Relaxed structures: Hf7ZrCN7

In Hf7ZrCN7, one N atom in 14 (site 4 of 7) was replaced by O or Cl. All runs used one cell of 32 atoms, in which the atoms and the lattice relaxed.

Hf7ZrCN7 (P1), relaxed in r2SCAN:
32
Lattice="1.3322 -3.163 -5.3098 1.331 3.1615 -5.3092 9.902 -1.5826 5.2991" pbc="T T T"
Hf 3.101 0 -6.744
C 9.923 -1.584 -5.979
Hf 8.413 -0.001 -5.418
N 1.359 -3.163 -5.294
N 1.358 -0.001 -5.293
Zr 5.51 -1.584 -5.207
N 3.961 -3.163 -4.632
N 3.96 -0.001 -4.632
Hf 2.438 -1.581 -4.095
Hf 2.437 1.581 -4.095
N 6.615 -3.164 -3.956
N 6.615 -0.002 -3.955
Hf 10.782 -1.584 -3.888
N 9.263 -0.002 -3.326
Hf 7.74 -1.582 -2.764
Hf 7.739 1.58 -2.763
N 0.679 -1.581 -2.663
N 0.679 1.581 -2.662
Hf 4.84 -3.165 -2.551
Hf 4.839 -0.002 -2.55
N 3.294 -1.582 -2.016
N 3.293 1.58 -2.016
N 5.932 -1.582 -1.369
Hf 1.77 0.001 -1.434
N 5.931 1.58 -1.368
Hf 10.103 -3.165 -1.234
Hf 10.102 -0.003 -1.233
C 8.591 -1.583 -0.669
Hf 7.081 -0.001 -0.109
Zr 4.178 -1.583 0.103
Hf 9.45 -1.584 1.422
N 7.931 -0.001 1.983

O substituting for N (site 4 of 7) in Hf7ZrCN7 (P1), 1 in 14, relaxed in r2SCAN:
32
Lattice="1.332 -3.1624 -5.3082 1.3287 3.1599 -5.3075 9.9141 -1.5851 5.3026" pbc="T T T"
Hf 3.082 0 -6.744
Hf 8.41 -0.004 -5.417
N 1.365 -3.162 -5.291
N 1.355 -0.003 -5.291
Zr 5.489 -1.563 -5.222
N 3.986 -3.164 -4.623
N 3.957 -0.002 -4.633
Hf 2.438 -1.58 -4.093
Hf 2.436 1.58 -4.093
N 6.619 -0.004 -3.956
O 6.618 -3.164 -3.942
Hf 10.789 -1.588 -3.882
N 9.272 -0.006 -3.317
N 0.678 -1.581 -2.662
Hf 7.776 -1.562 -2.739
N 0.669 1.579 -2.663
Hf 7.777 1.555 -2.739
Hf 4.799 -3.166 -2.53
Hf 4.856 -0.004 -2.547
N 3.292 -1.585 -2.012
N 3.289 1.58 -2.013
N 5.941 -1.588 -1.373
Hf 1.773 0.001 -1.432
N 5.94 1.582 -1.372
Hf 10.113 -3.168 -1.229
Hf 10.129 -0.006 -1.223
C 8.605 -1.583 -0.665
C 8.604 1.574 -0.664
Hf 7.124 -0.002 -0.123
Zr 4.162 -1.605 0.086
Hf 9.461 -1.587 1.427
N 7.905 -0.004 1.977

O substituting for N (site 4 of 7) in Hf7ZrCN7 (P1), 1 in 14, relaxed in PBEsol:
32
Lattice="1.3247 -3.1453 -5.2796 1.3221 3.143 -5.2789 9.8382 -1.5756 5.268" pbc="T T T"
Hf 3.063 0 -6.709
Hf 8.345 -0.003 -5.393
N 1.354 -3.145 -5.263
N 1.345 -0.003 -5.263
Zr 5.457 -1.556 -5.193
N 3.962 -3.147 -4.603
N 3.935 -0.001 -4.614
Hf 2.419 -1.572 -4.072
Hf 2.417 1.571 -4.071
O 6.568 -3.147 -3.93
Hf 10.715 -1.578 -3.864
N 6.57 -0.003 -3.941
N 9.205 -0.005 -3.304
Hf 7.715 -1.554 -2.732
Hf 7.715 1.549 -2.732
N 0.675 -1.572 -2.647
N 0.666 1.57 -2.648
Hf 4.771 -3.148 -2.52
Hf 4.823 -0.003 -2.535
N 3.271 -1.576 -1.998
N 3.269 1.573 -1.998
N 5.898 -1.578 -1.364
Hf 1.758 0.001 -1.427
N 5.897 1.574 -1.363
Hf 10.047 -3.15 -1.226
Hf 10.06 -0.005 -1.221
C 8.541 -1.573 -0.667
C 8.541 1.566 -0.666
Hf 7.061 -0.002 -0.126
Zr 4.136 -1.594 0.087
Hf 9.393 -1.578 1.416
N 7.847 -0.003 1.962

Cl substituting for N (site 4 of 7) in Hf7ZrCN7 (P1), 1 in 14, relaxed in r2SCAN:
32
Lattice="1.34 -3.1856 -5.3515 1.3399 3.1846 -5.351 10.0503 -1.5923 5.3624" pbc="T T T"
Hf 3.059 -0.001 -6.808
C 10.094 -1.576 -5.984
Hf 8.514 -0.002 -5.456
N 1.363 -3.184 -5.332
Zr 5.47 -1.497 -5.327
N 1.362 -0.003 -5.327
N 3.977 -3.183 -4.667
N 3.957 0 -4.647
Hf 2.438 -1.598 -4.133
Hf 2.446 1.595 -4.13
Cl 6.7 -3.185 -3.986
N 6.702 -0.001 -3.989
Hf 10.937 -1.595 -3.889
N 9.431 -0.001 -3.342
N 0.68 -1.588 -2.686
Hf 7.96 -1.496 -2.684
Hf 7.96 1.495 -2.684
N 0.677 1.588 -2.685
Hf 4.937 0.001 -2.56
Hf 4.73 -3.184 -2.489
N 3.298 -1.567 -2.052
N 3.298 1.566 -2.053
N 6.012 -1.601 -1.379
Hf 1.778 0 -1.438
N 6.012 1.6 -1.378
Hf 10.258 -3.186 -1.222
Hf 10.316 0 -1.197
C 8.753 -1.61 -0.633
Hf 7.327 -0.001 -0.166
Zr 4.133 -1.688 0.024
Hf 9.605 -1.59 1.465
N 8.058 -0.001 2.018

Cl substituting for N (site 4 of 7) in Hf7ZrCN7 (P1), 1 in 14, relaxed in PBEsol:
32
Lattice="1.3313 -3.1664 -5.3191 1.3307 3.1657 -5.3188 9.9725 -1.5837 5.3275" pbc="T T T"
Hf 3.045 -0.002 -6.768
C 10.02 -1.569 -5.952
Hf 8.443 -0.002 -5.425
N 1.355 -3.165 -5.301
Zr 5.437 -1.494 -5.289
N 1.351 -0.002 -5.297
N 3.959 -3.165 -4.643
N 3.931 0 -4.626
Hf 2.419 -1.587 -4.107
Hf 2.424 1.585 -4.104
Cl 6.646 -3.166 -3.966
N 6.649 -0.001 -3.968
Hf 10.859 -1.586 -3.867
N 9.36 -0.001 -3.322
N 0.677 -1.58 -2.668
Hf 7.892 -1.494 -2.677
Hf 7.891 1.492 -2.677
N 0.67 1.58 -2.668
Hf 4.707 -3.166 -2.479
Hf 4.897 0.001 -2.547
N 3.275 -1.561 -2.033
N 3.273 1.559 -2.034
N 5.967 -1.591 -1.367
Hf 1.761 0 -1.434
N 5.967 1.589 -1.366
Hf 10.188 -3.167 -1.215
Hf 10.236 0 -1.194
C 8.687 -1.599 -0.633
Hf 7.258 -0.002 -0.163
Zr 4.107 -1.672 0.03
Hf 9.534 -1.582 1.455
N 7.991 -0.001 2.003
